Na2LaTlCl6 (R3)

Na2LaTlCl6 was derived from Na2LaTlI6 (R3) by replacing I by Cl.

How was it computed?
Structure relaxed by r2SCAN in our DFT code. Also run on that structure: G0W0@HSE06 (VASP). Relaxed separately: PBEsol (our DFT code).

Computing times, on virtual CPUs of a shared AMD EPYC server
Method | k-points | One run
r2SCAN (our DFT code) | 4×4×4 | 34 s on 1 CPU
PBEsol (our DFT code) | 4×4×4 | 24 s on 1 CPU
DD-RSH-CAM (VASP) | 2×2×2 | not given
HSE06 (VASP) | 2×2×2 | not given
G0W0@HSE06 (VASP) | 2×2×2 | not given
evGW0@r2SCAN (VASP) | 2×2×2 | not given
One run is the wall time to compute the 10-atom cell from scratch, at fixed geometry with those k-points, plus any analysis of its bands, orbitals and charges, which differs between methods. One run of DD-RSH-CAM (VASP) leaves out the run for its permittivity. Semilocal runs correct the energies, forces and stresses of HSE06 (VASP) for a coarse k-mesh, and a single run's time leaves them out.

The G0W0@HSE06 gap is rough, as its basis and k-mesh aren't fully converged. Spin-orbit coupling is left out of the properties listed below, though the crystal holds Tl.

What does the calculation predict?
Property | r2SCAN | G0W0@HSE06 | PBEsol
Band gap (eV) | 4.34 | 7.38 | 3.88
Formation energy (eV/atom) | −2.156 | n/a | −1.899
Volume per atom (Å³) | 29.65 | n/a | 29.24
Mean static permittivity | 7.8 | n/a | 8.2

In r2SCAN the gap is nearly direct; the valence edge is mainly Cl p and Tl s; the conduction edge is mainly La f. The self-consistent evGW0@r2SCAN in the program VASP gives a band gap of 7.47 eV.

What is known of its stability?
At 0 K, r2SCAN finds no imaginary vibration at the zone centre.

Where are the atoms?
The crystal is trigonal (R3). Its primitive cell in JSON:
{"lattice_angstrom": [[3.6397, 2.1014, 6.4618], [-3.6397, 2.1014, 6.4618], [0.0, -4.2028, 6.4618]], "species": ["Na", "Na", "Cl", "Cl", "Cl", "Cl", "Cl", "Cl", "La", "Tl"], "fractional": [[0.0041, 0.0041, 0.0041], [0.5151, 0.5151, 0.5151], [0.6025, 0.9113, 0.239], [0.9113, 0.239, 0.6025], [0.239, 0.6025, 0.9113], [0.3481, 0.1645, 0.7252], [0.1645, 0.7252, 0.3481], [0.7252, 0.3481, 0.1645], [0.3151, 0.3151, 0.3151], [0.7959, 0.7959, 0.7959]]}